Relaxed structures: Ba2Pt3CuGe4

In Ba2Pt3CuGe4, one Pt atom in 9 (4-fold site) was replaced by Al, Co or Ni. All runs used one cell of 30 atoms, in which the atoms and the lattice relaxed.

Ba2Pt3CuGe4 (C222), relaxed in r2SCAN:
{"group": "C222", "cell": {"a": 6.382, "b": 6.408, "c": 10.114}, "sites": [["Ba", "4k", 0.25, 0.25, 0.25], ["Cu", "2b", 0, 0.5, 0], ["Ge", "2c", 0, 0.5, 0.5], ["Ge", "2d", 0, 0, 0.5], ["Ge", "4k", 0.25, 0.25, 0.8805], ["Pt", "2a", 0, 0, 0], ["Pt", "4k", 0.25, 0.25, 0.6202]]}

Ba2Pt3CuGe4 (C222), relaxed in PBEsol:
{"group": "C222", "cell": {"a": 6.317, "b": 6.347, "c": 10.028}, "sites": [["Ba", "4k", 0.25, 0.25, 0.2498], ["Cu", "2b", 0, 0.5, 0], ["Ge", "2c", 0, 0.5, 0.5], ["Ge", "2d", 0, 0, 0.5], ["Ge", "4k", 0.25, 0.25, 0.8793], ["Pt", "2a", 0, 0, 0], ["Pt", "4k", 0.25, 0.25, 0.6227]]}

Ba2Pt3CuGe4 (C222), relaxed in r2SCAN+rVV10:
{"group": "C222", "cell": {"a": 6.353, "b": 6.378, "c": 10.057}, "sites": [["Ba", "4k", 0.25, 0.25, 0.2498], ["Cu", "2b", 0, 0.5, 0], ["Ge", "2c", 0, 0.5, 0.5], ["Ge", "2d", 0, 0, 0.5], ["Ge", "4k", 0.25, 0.25, 0.88], ["Pt", "2a", 0, 0, 0], ["Pt", "4k", 0.25, 0.25, 0.621]]}

Ba2Pt3CuGe4 (C222), relaxed in HSE06:
{"group": "C222", "cell": {"a": 6.391, "b": 6.415, "c": 10.046}, "sites": [["Ba", "4k", 0.25, 0.25, 0.2507], ["Cu", "2b", 0, 0.5, 0], ["Ge", "2c", 0, 0.5, 0.5], ["Ge", "2d", 0, 0, 0.5], ["Ge", "4k", 0.25, 0.25, 0.8804], ["Pt", "2a", 0, 0, 0], ["Pt", "4k", 0.25, 0.25, 0.6202]]}

Ba2Pt3CuGe4 (C222), relaxed in HISS:
{"group": "C222", "cell": {"a": 6.377, "b": 6.4, "c": 10.008}, "sites": [["Ba", "4k", 0.25, 0.25, 0.2512], ["Cu", "2b", 0, 0.5, 0], ["Ge", "2c", 0, 0.5, 0.5], ["Ge", "2d", 0, 0, 0.5], ["Ge", "4k", 0.25, 0.25, 0.881], ["Pt", "2a", 0, 0, 0], ["Pt", "4k", 0.25, 0.25, 0.6189]]}

Al substituting for Pt (4-fold site) in Ba2Pt3CuGe4 (C222), 1 in 9, relaxed in r2SCAN:
{"group": "C222", "cell": {"a": 6.37, "b": 19.03, "c": 10.291}, "sites": [["Al", "2a", 0, 0, 0], ["Ba", "4k", 0.25, 0.25, 0.7523], ["Ba", "8l", 0.2489, 0.4164, 0.2519], ["Cu", "2b", 0, 0.5, 0], ["Cu", "4g", 0, 0.1648, 0], ["Ge", "2c", 0, 0.5, 0.5], ["Ge", "2d", 0, 0, 0.5], ["Ge", "4h", 0, 0.1679, 0.5], ["Ge", "4h", 0, 0.3317, 0.5], ["Ge", "4k", 0.25, 0.25, 0.1165], ["Ge", "8l", 0.249, 0.4162, 0.8705], ["Pt", "4g", 0, 0.3356, 0], ["Pt", "4k", 0.25, 0.25, 0.3783], ["Pt", "8l", 0.2496, 0.4157, 0.6163]]}

Al substituting for Pt (4-fold site) in Ba2Pt3CuGe4 (C222), 1 in 9, relaxed in PBEsol:
{"group": "C222", "cell": {"a": 6.312, "b": 18.857, "c": 10.189}, "sites": [["Al", "2a", 0, 0, 0], ["Ba", "4k", 0.25, 0.25, 0.7524], ["Ba", "8l", 0.2494, 0.4167, 0.2515], ["Cu", "2b", 0, 0.5, 0], ["Cu", "4g", 0, 0.1651, 0], ["Ge", "2c", 0, 0.5, 0.5], ["Ge", "2d", 0, 0, 0.5], ["Ge", "4h", 0, 0.168, 0.5], ["Ge", "4h", 0, 0.3316, 0.5], ["Ge", "4k", 0.25, 0.25, 0.1188], ["Ge", "8l", 0.2482, 0.4159, 0.8699], ["Pt", "4g", 0, 0.3352, 0], ["Pt", "4k", 0.25, 0.25, 0.3749], ["Pt", "8l", 0.2494, 0.4156, 0.6186]]}

Al substituting for Pt (4-fold site) in Ba2Pt3CuGe4 (C222), 1 in 9, relaxed in r2SCAN+rVV10:
{"group": "C222", "cell": {"a": 6.342, "b": 18.945, "c": 10.236}, "sites": [["Al", "2a", 0, 0, 0], ["Ba", "4k", 0.25, 0.25, 0.7524], ["Ba", "8l", 0.2488, 0.4165, 0.2518], ["Cu", "2b", 0, 0.5, 0], ["Cu", "4g", 0, 0.1652, 0], ["Ge", "2c", 0, 0.5, 0.5], ["Ge", "2d", 0, 0, 0.5], ["Ge", "4h", 0, 0.168, 0.5], ["Ge", "4h", 0, 0.3316, 0.5], ["Ge", "4k", 0.25, 0.25, 0.1176], ["Ge", "8l", 0.2493, 0.4161, 0.8704], ["Pt", "4g", 0, 0.3355, 0], ["Pt", "4k", 0.25, 0.25, 0.3772], ["Pt", "8l", 0.2496, 0.4156, 0.6169]]}

Al substituting for Pt (4-fold site) in Ba2Pt3CuGe4 (C222), 1 in 9, relaxed in HSE06:
{"group": "C222", "cell": {"a": 6.367, "b": 19.015, "c": 10.272}, "sites": [["Al", "2a", 0, 0, 0], ["Ba", "4k", 0.25, 0.25, 0.7512], ["Ba", "8l", 0.2495, 0.4167, 0.2522], ["Cu", "2b", 0, 0.5, 0], ["Cu", "4g", 0, 0.1656, 0], ["Ge", "2c", 0, 0.5, 0.5], ["Ge", "2d", 0, 0, 0.5], ["Ge", "4h", 0, 0.168, 0.5], ["Ge", "4h", 0, 0.3316, 0.5], ["Ge", "4k", 0.25, 0.25, 0.1181], ["Ge", "8l", 0.2477, 0.4157, 0.8691], ["Pt", "4g", 0, 0.3348, 0], ["Pt", "4k", 0.25, 0.25, 0.379], ["Pt", "8l", 0.2496, 0.4156, 0.6155]]}

Al substituting for Pt (4-fold site) in Ba2Pt3CuGe4 (C222), 1 in 9, relaxed in HISS:
{"group": "C222", "cell": {"a": 6.352, "b": 18.976, "c": 10.235}, "sites": [["Al", "2a", 0, 0, 0], ["Ba", "4k", 0.25, 0.25, 0.751], ["Ba", "8l", 0.2495, 0.4167, 0.2525], ["Cu", "2b", 0, 0.5, 0], ["Cu", "4g", 0, 0.1655, 0], ["Ge", "2c", 0, 0.5, 0.5], ["Ge", "2d", 0, 0, 0.5], ["Ge", "4h", 0, 0.1681, 0.5], ["Ge", "4h", 0, 0.3316, 0.5], ["Ge", "4k", 0.25, 0.25, 0.117], ["Ge", "8l", 0.2481, 0.4158, 0.8691], ["Pt", "4g", 0, 0.335, 0], ["Pt", "4k", 0.25, 0.25, 0.3799], ["Pt", "8l", 0.2497, 0.4156, 0.6145]]}

Co substituting for Pt (4-fold site) in Ba2Pt3CuGe4 (C222), 1 in 9, relaxed in r2SCAN:
{"group": "C222", "cell": {"a": 6.328, "b": 19.111, "c": 10.161}, "sites": [["Ba", "4k", 0.25, 0.25, 0.7573], ["Ba", "8l", 0.2447, 0.4152, 0.2521], ["Co", "2a", 0, 0, 0], ["Cu", "2b", 0, 0.5, 0], ["Cu", "4g", 0, 0.1596, 0], ["Ge", "2c", 0, 0.5, 0.5], ["Ge", "2d", 0, 0, 0.5], ["Ge", "4h", 0, 0.1687, 0.5], ["Ge", "4h", 0, 0.3313, 0.5], ["Ge", "4k", 0.25, 0.25, 0.1078], ["Ge", "8l", 0.2325, 0.0758, 0.8807], ["Pt", "4g", 0, 0.3461, 0], ["Pt", "4k", 0.25, 0.25, 0.3735], ["Pt", "8l", 0.2484, 0.0841, 0.6191]]}

Co substituting for Pt (4-fold site) in Ba2Pt3CuGe4 (C222), 1 in 9, relaxed in PBEsol:
{"group": "C222", "cell": {"a": 6.265, "b": 18.952, "c": 10.048}, "sites": [["Ba", "4k", 0.25, 0.25, 0.7579], ["Ba", "8l", 0.2449, 0.4153, 0.2516], ["Co", "2a", 0, 0, 0], ["Cu", "2b", 0, 0.5, 0], ["Cu", "4g", 0, 0.1592, 0], ["Ge", "2c", 0, 0.5, 0.5], ["Ge", "2d", 0, 0, 0.5], ["Ge", "4h", 0, 0.1689, 0.5], ["Ge", "4h", 0, 0.3312, 0.5], ["Ge", "4k", 0.25, 0.25, 0.1085], ["Ge", "8l", 0.233, 0.0754, 0.8791], ["Pt", "4g", 0, 0.3453, 0], ["Pt", "4k", 0.25, 0.25, 0.3696], ["Pt", "8l", 0.2486, 0.0842, 0.6219]]}

Co substituting for Pt (4-fold site) in Ba2Pt3CuGe4 (C222), 1 in 9, relaxed in r2SCAN+rVV10:
{"group": "C222", "cell": {"a": 6.3, "b": 19.033, "c": 10.093}, "sites": [["Ba", "4k", 0.25, 0.25, 0.7576], ["Ba", "8l", 0.2447, 0.4153, 0.2519], ["Co", "2a", 0, 0, 0], ["Cu", "2b", 0, 0.5, 0], ["Cu", "4g", 0, 0.1596, 0], ["Ge", "2c", 0, 0.5, 0.5], ["Ge", "2d", 0, 0, 0.5], ["Ge", "4h", 0, 0.1688, 0.5], ["Ge", "4h", 0, 0.3312, 0.5], ["Ge", "4k", 0.25, 0.25, 0.1084], ["Ge", "8l", 0.2326, 0.0757, 0.8801], ["Pt", "4g", 0, 0.3457, 0], ["Pt", "4k", 0.25, 0.25, 0.372], ["Pt", "8l", 0.2484, 0.0841, 0.6201]]}

Co substituting for Pt (4-fold site) in Ba2Pt3CuGe4 (C222), 1 in 9, relaxed in HSE06:
{"group": "C222", "cell": {"a": 6.336, "b": 19.154, "c": 10.071}, "sites": [["Ba", "4k", 0.25, 0.25, 0.7552], ["Ba", "8l", 0.2439, 0.4152, 0.2527], ["Co", "2a", 0, 0, 0], ["Cu", "2b", 0, 0.5, 0], ["Cu", "4g", 0, 0.1609, 0], ["Ge", "2c", 0, 0.5, 0.5], ["Ge", "2d", 0, 0, 0.5], ["Ge", "4h", 0, 0.1683, 0.5], ["Ge", "4h", 0, 0.3318, 0.5], ["Ge", "4k", 0.25, 0.25, 0.109], ["Ge", "8l", 0.2321, 0.076, 0.8822], ["Pt", "4g", 0, 0.3449, 0], ["Pt", "4k", 0.25, 0.25, 0.3743], ["Pt", "8l", 0.2478, 0.0837, 0.6203]]}

Co substituting for Pt (4-fold site) in Ba2Pt3CuGe4 (C222), 1 in 9, relaxed in HISS:
{"group": "C222", "cell": {"a": 6.348, "b": 19.156, "c": 9.955}, "sites": [["Ba", "4k", 0.25, 0.25, 0.7529], ["Ba", "8l", 0.2458, 0.4161, 0.2505], ["Co", "2a", 0, 0, 0], ["Cu", "2b", 0, 0.5, 0], ["Cu", "4g", 0, 0.1653, 0], ["Ge", "2c", 0, 0.5, 0.5], ["Ge", "2d", 0, 0, 0.5], ["Ge", "4h", 0, 0.167, 0.5], ["Ge", "4h", 0, 0.3329, 0.5], ["Ge", "4k", 0.25, 0.25, 0.1144], ["Ge", "8l", 0.2336, 0.0785, 0.8853], ["Pt", "4g", 0, 0.34, 0], ["Pt", "4k", 0.25, 0.25, 0.378], ["Pt", "8l", 0.2483, 0.0832, 0.6207]]}

Ni substituting for Pt (4-fold site) in Ba2Pt3CuGe4 (C222), 1 in 9, relaxed in r2SCAN:
{"group": "C222", "cell": {"a": 6.36, "b": 19.141, "c": 10.101}, "sites": [["Ba", "4k", 0.25, 0.25, 0.7545], ["Ba", "8l", 0.2472, 0.4162, 0.25], ["Cu", "2b", 0, 0.5, 0], ["Cu", "4g", 0, 0.1633, 0], ["Ge", "2c", 0, 0.5, 0.5], ["Ge", "2d", 0, 0, 0.5], ["Ge", "4h", 0, 0.1679, 0.5], ["Ge", "4h", 0, 0.3324, 0.5], ["Ge", "4k", 0.25, 0.25, 0.1132], ["Ge", "8l", 0.2372, 0.0786, 0.8819], ["Ni", "2a", 0, 0, 0], ["Pt", "4g", 0, 0.3411, 0], ["Pt", "4k", 0.25, 0.25, 0.3758], ["Pt", "8l", 0.2492, 0.0837, 0.62]]}

Ni substituting for Pt (4-fold site) in Ba2Pt3CuGe4 (C222), 1 in 9, relaxed in PBEsol:
{"group": "C222", "cell": {"a": 6.293, "b": 18.974, "c": 10.004}, "sites": [["Ba", "4k", 0.25, 0.25, 0.7552], ["Ba", "8l", 0.2471, 0.4161, 0.2498], ["Cu", "2b", 0, 0.5, 0], ["Cu", "4g", 0, 0.1629, 0], ["Ge", "2c", 0, 0.5, 0.5], ["Ge", "2d", 0, 0, 0.5], ["Ge", "4h", 0, 0.168, 0.5], ["Ge", "4h", 0, 0.3322, 0.5], ["Ge", "4k", 0.25, 0.25, 0.1135], ["Ge", "8l", 0.2366, 0.0781, 0.8804], ["Ni", "2a", 0, 0, 0], ["Pt", "4g", 0, 0.3412, 0], ["Pt", "4k", 0.25, 0.25, 0.3724], ["Pt", "8l", 0.2493, 0.0838, 0.6226]]}

Ni substituting for Pt (4-fold site) in Ba2Pt3CuGe4 (C222), 1 in 9, relaxed in r2SCAN+rVV10:
{"group": "C222", "cell": {"a": 6.33, "b": 19.062, "c": 10.04}, "sites": [["Ba", "4k", 0.25, 0.25, 0.7547], ["Ba", "8l", 0.2471, 0.4161, 0.2498], ["Cu", "2b", 0, 0.5, 0], ["Cu", "4g", 0, 0.1633, 0], ["Ge", "2c", 0, 0.5, 0.5], ["Ge", "2d", 0, 0, 0.5], ["Ge", "4h", 0, 0.1679, 0.5], ["Ge", "4h", 0, 0.3323, 0.5], ["Ge", "4k", 0.25, 0.25, 0.1136], ["Ge", "8l", 0.2369, 0.0785, 0.8813], ["Ni", "2a", 0, 0, 0], ["Pt", "4g", 0, 0.341, 0], ["Pt", "4k", 0.25, 0.25, 0.3747], ["Pt", "8l", 0.2492, 0.0837, 0.6209]]}

Ni substituting for Pt (4-fold site) in Ba2Pt3CuGe4 (C222), 1 in 9, relaxed in HSE06:
{"group": "C222", "cell": {"a": 6.387, "b": 19.184, "c": 9.995}, "sites": [["Ba", "4k", 0.25, 0.25, 0.7508], ["Ba", "8l", 0.2484, 0.4168, 0.2492], ["Cu", "2b", 0, 0.5, 0], ["Cu", "4g", 0, 0.1666, 0], ["Ge", "2c", 0, 0.5, 0.5], ["Ge", "2d", 0, 0, 0.5], ["Ge", "4h", 0, 0.1667, 0.5], ["Ge", "4h", 0, 0.3334, 0.5], ["Ge", "4k", 0.25, 0.25, 0.118], ["Ge", "8l", 0.2403, 0.0808, 0.885], ["Ni", "2a", 0, 0, 0], ["Pt", "4g", 0, 0.3357, 0], ["Pt", "4k", 0.25, 0.25, 0.3782], ["Pt", "8l", 0.2494, 0.0832, 0.6218]]}

Ni substituting for Pt (4-fold site) in Ba2Pt3CuGe4 (C222), 1 in 9, relaxed in HISS:
{"group": "C222", "cell": {"a": 6.376, "b": 19.142, "c": 9.954}, "sites": [["Ba", "4k", 0.25, 0.25, 0.7497], ["Ba", "8l", 0.2489, 0.4171, 0.2492], ["Cu", "2b", 0, 0.5, 0], ["Cu", "4g", 0, 0.1675, 0], ["Ge", "2c", 0, 0.5, 0.5], ["Ge", "2d", 0, 0, 0.5], ["Ge", "4h", 0, 0.1665, 0.5], ["Ge", "4h", 0, 0.3337, 0.5], ["Ge", "4k", 0.25, 0.25, 0.1187], ["Ge", "8l", 0.2408, 0.0814, 0.8866], ["Ni", "2a", 0, 0, 0], ["Pt", "4g", 0, 0.3347, 0], ["Pt", "4k", 0.25, 0.25, 0.3801], ["Pt", "8l", 0.2495, 0.0831, 0.6205]]}
